Relaxed structures: NaLaSn2O6

In NaLaSn2O6, every Sn atom was replaced by Ti, Ru, Hf or Pb. Each began in the structure of NaLaSn2O6, and the atoms and the lattice relaxed within its symmetry.

NaLaRu2O6 (P4/mmm), spin-polarized, unstable to distortion according to a learned potential, relaxed in PBEsol (VASP):
{"group": "P4/mmm", "cell": {"a": 3.924, "c": 7.623}, "sites": [["La", "1b", 0, 0, 0.5], ["Na", "1a", 0, 0, 0], ["O", "1c", 0.5, 0.5, 0], ["O", "1d", 0.5, 0.5, 0.5], ["O", "4i", 0, 0.5, 0.2758], ["Ru", "2h", 0.5, 0.5, 0.2422]]}

NaLaHf2O6 (P4/mmm), unstable to distortion according to a learned potential, relaxed in PBEsol (VASP):
{"group": "P4/mmm", "cell": {"a": 4.04, "c": 8.219}, "sites": [["Hf", "2h", 0.5, 0.5, 0.2463], ["La", "1b", 0, 0, 0.5], ["Na", "1a", 0, 0, 0], ["O", "1c", 0.5, 0.5, 0], ["O", "1d", 0.5, 0.5, 0.5], ["O", "4i", 0, 0.5, 0.2816]]}

NaLaRu2O6 (P4/mmm), held on the lattice of NaLaSn2O6, spin-polarized, relaxed in PBEsol (VASP):
{"group": "P4/mmm", "cell": {"a": 4.02, "c": 8.173}, "sites": [["La", "1b", 0, 0, 0.5], ["Na", "1a", 0, 0, 0], ["O", "1c", 0.5, 0.5, 0], ["O", "1d", 0.5, 0.5, 0.5], ["O", "4i", 0, 0.5, 0.2777], ["Ru", "2h", 0.5, 0.5, 0.2428]]}
